Relaxed structures: Ba2HfTe4

In Ba2HfTe4, one Hf atom in 4 was replaced by Sc or V. All runs used one cell of 28 atoms, in which the atoms and the lattice relaxed.

Ba2HfTe4 (P21/m), relaxed in r2SCAN (our DFT code):
{"group": "P2_1/m", "cell": {"a": 7.902, "b": 7.836, "c": 9.737, "beta": 108.18}, "sites": [["Ba", "2e", 0.2168, 0.75, 0.0498], ["Ba", "2e", 0.2612, 0.75, 0.5678], ["Hf", "2e", 0.2281, 0.25, 0.8017], ["Te", "2e", 0.408, 0.25, 0.0872], ["Te", "2e", 0.4274, 0.25, 0.6209], ["Te", "4f", 0.0093, 0.0104, 0.2632]]}

Ba2HfTe4 (P21/m), relaxed in PBEsol (our DFT code):
{"group": "P2_1/m", "cell": {"a": 7.656, "b": 7.591, "c": 9.682, "beta": 108.51}, "sites": [["Ba", "2e", 0.2146, 0.75, 0.0472], ["Ba", "2e", 0.2624, 0.75, 0.5702], ["Hf", "2e", 0.2239, 0.25, 0.8003], ["Te", "2e", 0.4028, 0.25, 0.0883], ["Te", "2e", 0.4272, 0.25, 0.6192], ["Te", "4f", 0.0217, 0.0151, 0.2674]]}

Ba2HfTe4 (P21/m), relaxed in r2SCAN+rVV10 (our DFT code):
{"group": "P2_1/m", "cell": {"a": 7.801, "b": 7.72, "c": 9.701, "beta": 108.31}, "sites": [["Ba", "2e", 0.2173, 0.75, 0.0493], ["Ba", "2e", 0.2627, 0.75, 0.569], ["Hf", "2e", 0.2252, 0.25, 0.8009], ["Te", "2e", 0.4044, 0.25, 0.0882], ["Te", "2e", 0.4252, 0.25, 0.6188], ["Te", "4f", 0.0154, 0.0125, 0.2651]]}

Ba2HfTe4 (P21/m), relaxed in vdW-DF-cx (SIESTA):
{"group": "P2_1/m", "cell": {"a": 7.511, "b": 7.536, "c": 9.885, "beta": 109.14}, "sites": [["Ba", "2e", 0.2096, 0.25, 0.0422], ["Ba", "2e", 0.2679, 0.25, 0.5754], ["Hf", "2e", 0.2198, 0.75, 0.7976], ["Te", "2e", 0.3938, 0.75, 0.0841], ["Te", "2e", 0.4282, 0.75, 0.6223], ["Te", "4f", 0.0336, 0.5153, 0.2732]]}

Sc substituting for Hf in Ba2HfTe4 (P21/m), 1 in 4, relaxed in r2SCAN (our DFT code):
28
Lattice="4.9116 0 9.3662 -8.0007 7.5176 -0.0106 -8.0007 -7.5176 -0.0106" pbc="T T T"
Ba -6.348 -1.879 0.479
Ba -6.391 5.638 0.476
Te -12.993 1.872 0.792
Te -4.992 1.887 0.803
Hf -10.462 -1.879 1.832
Sc -2.543 -1.879 1.8
Te -8.713 -3.883 2.458
Te -8.713 0.124 2.458
Te -0.682 0.063 2.477
Te -8.682 3.696 2.467
Te -4.564 5.638 3.533
Te -4.637 -1.879 3.561
Ba -3.486 1.781 4.061
Ba -11.487 1.978 4.05
Ba -7.597 -1.879 5.323
Ba 0.377 -1.879 5.338
Te -6.523 -5.621 5.806
Te -6.523 1.863 5.806
Te -2.375 -3.659 6.918
Te -10.342 -0.098 6.861
Te -2.375 -0.1 6.918
Te -2.341 3.857 6.872
Hf -8.638 1.887 7.508
Hf -0.637 1.872 7.518
Te 1.891 -1.879 8.484
Te -6.083 -1.879 8.56
Ba -4.701 -5.723 8.836
Ba -4.701 1.964 8.836

Sc substituting for Hf in Ba2HfTe4 (P21/m), 1 in 4, relaxed in PBEsol (our DFT code):
28
Lattice="4.6772 0 9.2684 -7.7422 7.2785 0.0541 -7.7422 -7.2785 0.0541" pbc="T T T"
Ba -6.173 -1.82 0.504
Ba -6.207 5.459 0.504
Te -12.606 1.809 0.91
Te -4.864 1.83 0.856
Sc -2.472 -1.82 1.81
Hf -10.124 -1.82 1.916
Te -0.617 0.088 2.494
Te -8.36 3.552 2.548
Te -8.368 -3.789 2.554
Te -8.368 0.149 2.554
Te -4.524 -1.82 3.586
Te -4.453 5.459 3.57
Ba -3.4 1.744 4.039
Ba -11.142 1.895 4.093
Ba 0.314 -1.82 5.308
Ba -7.399 -1.82 5.373
Te -6.343 -5.443 5.808
Te -6.343 1.804 5.808
Te -2.397 3.758 6.816
Te -2.433 -3.514 6.853
Te -10.139 -0.119 6.87
Te -2.433 -0.125 6.853
Hf -8.425 1.832 7.526
Hf -0.682 1.807 7.472
Te 1.784 -1.82 8.402
Te -5.922 -1.82 8.542
Ba -4.6 -5.519 8.851
Ba -4.6 1.88 8.851

Sc substituting for Hf in Ba2HfTe4 (P21/m), 1 in 4, relaxed in r2SCAN+rVV10 (our DFT code):
28
Lattice="4.8141 0 9.3137 -7.8908 7.4221 0.0151 -7.8908 -7.4221 0.0151" pbc="T T T"
Ba -6.268 -1.856 0.491
Ba -6.31 5.567 0.485
Te -12.839 1.846 0.842
Te -4.948 1.865 0.827
Sc -2.504 -1.856 1.808
Hf -10.312 -1.856 1.864
Te -8.56 -3.845 2.494
Te -8.56 0.134 2.494
Te -0.646 0.077 2.485
Te -8.537 3.634 2.5
Te -4.579 -1.856 3.578
Te -4.509 5.567 3.552
Ba -3.454 1.772 4.045
Ba -11.345 1.939 4.06
Ba -7.51 -1.856 5.337
Ba 0.354 -1.856 5.32
Te -6.455 -5.551 5.788
Te -6.455 1.84 5.788
Te -10.26 -0.107 6.849
Te -2.369 3.818 6.834
Te -2.403 -3.601 6.881
Te -2.403 -0.11 6.881
Hf -0.663 1.847 7.486
Hf -8.554 1.864 7.501
Te 1.864 -1.856 8.437
Te -6 -1.856 8.535
Ba -4.66 -5.641 8.825
Ba -4.66 1.93 8.825

Sc substituting for Hf in Ba2HfTe4 (P21/m), 1 in 4, relaxed in vdW-DF-cx (SIESTA):
28
Lattice="4.4518 0 9.3711 -7.566 7.282 0.1541 -7.566 -7.282 0.1541" pbc="T T T"
Ba -6.066 -1.82 0.538
Ba -6.123 5.461 0.528
Te -4.821 1.838 0.887
Te -12.387 1.803 1.041
Sc -2.41 -1.82 1.914
Hf -9.904 -1.82 2.1
Te -0.556 0.09 2.606
Te -8.138 -3.777 2.756
Te -8.138 0.136 2.756
Te -8.122 3.551 2.76
Te -4.411 5.461 3.649
Te -4.469 -1.82 3.681
Ba -3.396 1.753 4.097
Ba -10.962 1.888 4.252
Ba 0.258 -1.82 5.455
Ba -7.278 -1.82 5.611
Te -6.263 -5.457 6.029
Te -6.263 1.816 6.029
Te -2.505 3.755 6.903
Te -2.538 -3.521 6.953
Te -2.538 -0.12 6.953
Te -10.071 -0.114 7.057
Hf -0.786 1.812 7.58
Hf -8.352 1.829 7.734
Te 1.712 -1.82 8.579
Te -5.852 -1.82 8.805
Ba -4.572 -5.522 9.127
Ba -4.572 1.881 9.127

V substituting for Hf in Ba2HfTe4 (P21/m), 1 in 4, spin-polarized, relaxed in r2SCAN (VASP) (doubtful):
28
Lattice="4.8039 0 9.2358 -7.8412 7.7768 -0.0019 -7.8412 -7.7768 -0.0019" pbc="T T T"
Ba -6.25 -1.944 0.467
Ba -6.331 5.833 0.473
Te -12.787 1.924 0.8
Te -4.946 1.964 0.801
Hf -10.199 -1.944 1.84
V -2.439 -1.944 1.81
Te -8.524 -3.989 2.441
Te -0.837 -0.021 2.413
Te -8.524 0.1 2.441
Te -8.678 3.909 2.411
Te -4.377 -1.944 3.456
Te -4.483 5.833 3.499
Ba -3.357 1.935 3.968
Ba -11.198 1.953 3.966
Ba -7.459 -1.944 5.245
Ba 0.315 -1.944 5.225
Te -6.373 -5.874 5.729
Te -6.373 1.985 5.729
Te -2.332 -3.799 6.808
Te -10.158 -0.095 6.77
Te -2.332 -0.089 6.808
Te -2.317 3.983 6.772
Hf -8.5 1.941 7.393
Hf -0.659 1.947 7.395
Te -5.963 -1.944 8.444
Te 1.952 -1.944 8.546
Ba -4.586 -5.86 8.797
Ba -4.586 1.971 8.797

V substituting for Hf in Ba2HfTe4 (P21/m), 1 in 4, spin-polarized, relaxed in PBEsol (our DFT code):
28
Lattice="4.5219 0 9.1764 -7.5503 7.4894 0.0863 -7.5503 -7.4894 0.0863" pbc="T T T"
Ba -6.128 5.617 0.446
Ba -6.025 -1.872 0.52
Te -4.838 1.932 0.85
Te -12.388 1.813 0.936
V -2.223 -1.872 1.928
Hf -9.846 -1.872 1.952
Te -0.677 0.033 2.509
Te -8.171 -3.894 2.572
Te -8.171 0.149 2.572
Te -8.228 3.712 2.595
Te -4.229 -1.872 3.481
Te -4.421 5.617 3.506
Ba -3.314 1.809 3.968
Ba -10.864 1.935 4.055
Ba -7.203 -1.872 5.322
Ba 0.295 -1.872 5.344
Te -6.196 -5.659 5.792
Te -6.196 1.914 5.792
Te -2.417 3.875 6.694
Te -2.429 -3.621 6.804
Te -9.967 -0.13 6.78
Te -2.429 -0.124 6.804
Hf -0.754 1.888 7.375
Hf -8.304 1.857 7.461
Te -5.808 -1.872 8.487
Te 1.843 -1.872 8.602
Ba -4.505 -5.691 8.87
Ba -4.505 1.947 8.87

V substituting for Hf in Ba2HfTe4 (P21/m), 1 in 4, spin-polarized, relaxed in r2SCAN+rVV10 (our DFT code):
28
Lattice="4.719 0 9.187 -7.7458 7.6655 0.0205 -7.7458 -7.6655 0.0205" pbc="T T T"
Ba -6.17 -1.916 0.479
Ba -6.251 5.749 0.483
Te -12.662 1.886 0.845
Te -4.916 1.947 0.825
V -2.399 -1.916 1.816
Hf -10.06 -1.916 1.87
Te -0.801 -0.007 2.424
Te -8.547 3.84 2.445
Te -8.383 -3.952 2.472
Te -8.383 0.119 2.472
Te -4.325 -1.916 3.471
Te -4.432 5.749 3.515
Ba -11.079 1.924 3.974
Ba -3.334 1.909 3.953
Ba 0.311 -1.916 5.228
Ba -7.37 -1.916 5.252
Te -6.318 -5.792 5.706
Te -6.318 1.959 5.706
Te -2.349 3.944 6.733
Te -2.365 -3.73 6.774
Te -10.095 -0.111 6.754
Te -2.365 -0.103 6.774
Hf -8.435 1.911 7.382
Hf -0.689 1.921 7.362
Te -5.889 -1.916 8.418
Te 1.928 -1.916 8.498
Ba -4.559 -5.777 8.781
Ba -4.559 1.945 8.781

V substituting for Hf in Ba2HfTe4 (P21/m), 1 in 4, spin-polarized, relaxed in vdW-DF-cx (SIESTA):
28
Lattice="4.3286 0 9.2795 -7.4087 7.4506 0.1769 -7.4087 -7.4506 0.1769" pbc="T T T"
Ba -5.948 -1.863 0.549
Ba -6.04 5.588 0.491
Te -4.8 1.915 0.879
Te -12.209 1.81 1.056
V -2.197 -1.863 2
Hf -9.652 -1.863 2.14
Te -0.625 0.04 2.602
Te -7.968 -3.872 2.772
Te -7.968 0.147 2.772
Te -8.033 3.686 2.779
Te -4.211 -1.863 3.57
Te -4.372 5.588 3.601
Ba -3.324 1.811 4.025
Ba -10.733 1.915 4.202
Ba 0.251 -1.863 5.475
Ba -7.1 -1.863 5.562
Te -6.148 -5.611 5.99
Te -6.148 1.885 5.99
Te -2.52 3.852 6.798
Te -2.531 -3.604 6.886
Te -2.531 -0.121 6.886
Te -9.929 -0.127 6.975
Hf -0.846 1.877 7.484
Hf -8.255 1.849 7.66
Te 1.729 -1.863 8.729
Te -5.742 -1.863 8.756
Ba -4.498 -5.645 9.118
Ba -4.498 1.92 9.118
